Relaxed structures: BeSiN2

Biaxial strain was applied to BeSiN2 in the (001) plane. Positive strain is tensile. The atoms and the rest of the lattice relaxed, so that the only stress is the imposed one.

BeSiN2 (Pna21), -1.6% biaxial strain in the (001) plane, relaxed in r2SCAN:
{"group": "Pna2_1", "cell": {"a": 4.891, "b": 5.65, "c": 4.694}, "sites": [["Be", "4a", 0.0829, 0.1255, 0.9999], ["N", "4a", 0.0803, 0.6233, 0.373], ["N", "4a", 0.0831, 0.1268, 0.3781], ["Si", "4a", 0.0856, 0.6245, 0.001]]}

BeSiN2 (Pna21), -1.6% biaxial strain in the (001) plane, relaxed in PBEsol:
{"group": "Pna2_1", "cell": {"a": 4.893, "b": 5.649, "c": 4.697}, "sites": [["Be", "4a", 0.083, 0.1255, 0.0004], ["N", "4a", 0.0812, 0.6243, 0.374], ["N", "4a", 0.082, 0.1257, 0.3766], ["Si", "4a", 0.0861, 0.6245, 0.0009]]}

BeSiN2 (Pna21), -0.8% biaxial strain in the (001) plane, relaxed in r2SCAN:
{"group": "Pna2_1", "cell": {"a": 4.931, "b": 5.696, "c": 4.684}, "sites": [["Be", "4a", 0.0829, 0.1254, 0.9998], ["N", "4a", 0.0797, 0.6227, 0.3734], ["N", "4a", 0.0839, 0.1274, 0.3787], ["Si", "4a", 0.0854, 0.6248, 0.0002]]}

BeSiN2 (Pna21), -0.8% biaxial strain in the (001) plane, relaxed in PBEsol:
{"group": "Pna2_1", "cell": {"a": 4.933, "b": 5.695, "c": 4.685}, "sites": [["Be", "4a", 0.083, 0.1253, 0.0001], ["N", "4a", 0.0806, 0.6237, 0.3745], ["N", "4a", 0.0828, 0.1264, 0.3773], ["Si", "4a", 0.0858, 0.6248, 0.0001]]}

BeSiN2 (Pna21), +0.8% biaxial strain in the (001) plane, relaxed in r2SCAN:
{"group": "Pna2_1", "cell": {"a": 5.01, "b": 5.787, "c": 4.662}, "sites": [["Be", "4a", 0.0831, 0.1252, 0.9997], ["N", "4a", 0.0784, 0.6215, 0.374], ["N", "4a", 0.0856, 0.1288, 0.3797], ["Si", "4a", 0.0848, 0.6253, 0.9986]]}

BeSiN2 (Pna21), +0.8% biaxial strain in the (001) plane, relaxed in PBEsol:
{"group": "Pna2_1", "cell": {"a": 5.013, "b": 5.786, "c": 4.661}, "sites": [["Be", "4a", 0.0831, 0.1251, 0.9997], ["N", "4a", 0.0793, 0.6225, 0.3753], ["N", "4a", 0.0844, 0.1277, 0.3786], ["Si", "4a", 0.0853, 0.6253, 0.9984]]}

BeSiN2 (Pna21), +1.6% biaxial strain in the (001) plane, relaxed in r2SCAN:
{"group": "Pna2_1", "cell": {"a": 5.05, "b": 5.833, "c": 4.651}, "sites": [["Be", "4a", 0.0833, 0.1252, 0.9998], ["N", "4a", 0.0777, 0.6209, 0.3743], ["N", "4a", 0.0864, 0.1295, 0.3801], ["Si", "4a", 0.0844, 0.6256, 0.9978]]}

BeSiN2 (Pna21), +1.6% biaxial strain in the (001) plane, relaxed in PBEsol:
{"group": "Pna2_1", "cell": {"a": 5.053, "b": 5.832, "c": 4.649}, "sites": [["Be", "4a", 0.0832, 0.125, 0.9996], ["N", "4a", 0.0787, 0.6219, 0.3756], ["N", "4a", 0.0853, 0.1284, 0.3792], ["Si", "4a", 0.085, 0.6256, 0.9976]]}

BeSiN2 (Pna21), +1.6% biaxial strain in the (001) plane, other dimensions held, relaxed in r2SCAN:
{"group": "Pna2_1", "cell": {"a": 5.05, "b": 5.833, "c": 4.673}, "sites": [["Be", "4a", 0.0833, 0.1252, 0.9998], ["N", "4a", 0.0776, 0.6209, 0.3737], ["N", "4a", 0.0866, 0.1296, 0.3803], ["Si", "4a", 0.0843, 0.6255, 0.9982]]}

BeSiN2 (Pna21), +1.6% biaxial strain in the (001) plane, other dimensions held, relaxed in PBEsol:
{"group": "Pna2_1", "cell": {"a": 5.053, "b": 5.832, "c": 4.673}, "sites": [["Be", "4a", 0.0832, 0.1251, 0.9997], ["N", "4a", 0.0786, 0.6219, 0.375], ["N", "4a", 0.0854, 0.1285, 0.3793], ["Si", "4a", 0.0848, 0.6255, 0.998]]}
